Relaxed structures: CdZnO2

In CdZnO2, every O atom was replaced by S, Se or Te. Each began in the structure of CdZnO2, and the atoms and the lattice relaxed within its symmetry.

CdZnO2 (P3m1), relaxed in vdW-DF2 (SIESTA):
{"group": "P3m1", "cell": {"a": 3.522, "c": 11.573}, "sites": [["Cd", "1a", 0, 0, 0.2654], ["Cd", "1c", "2/3", "1/3", 0.9911], ["O", "1a", 0, 0, 0.4628], ["O", "1a", 0, 0, 0.9131], ["O", "1c", "2/3", "1/3", 0.1864], ["O", "1c", "2/3", "1/3", 0.6887], ["Zn", "1a", 0, 0, 0.7392], ["Zn", "1c", "2/3", "1/3", 0.5139]]}

CdZnSe2 (P3m1), relaxed in vdW-DF2 (SIESTA):
{"group": "P3m1", "cell": {"a": 4.352, "c": 14.399}, "sites": [["Cd", "1a", 0, 0, 0.2608], ["Cd", "1c", "2/3", "1/3", 0.9959], ["Se", "1a", 0, 0, 0.4526], ["Se", "1a", 0, 0, 0.9229], ["Se", "1c", "2/3", "1/3", 0.1872], ["Se", "1c", "2/3", "1/3", 0.6882], ["Zn", "1a", 0, 0, 0.744], ["Zn", "1c", "2/3", "1/3", 0.5088]]}
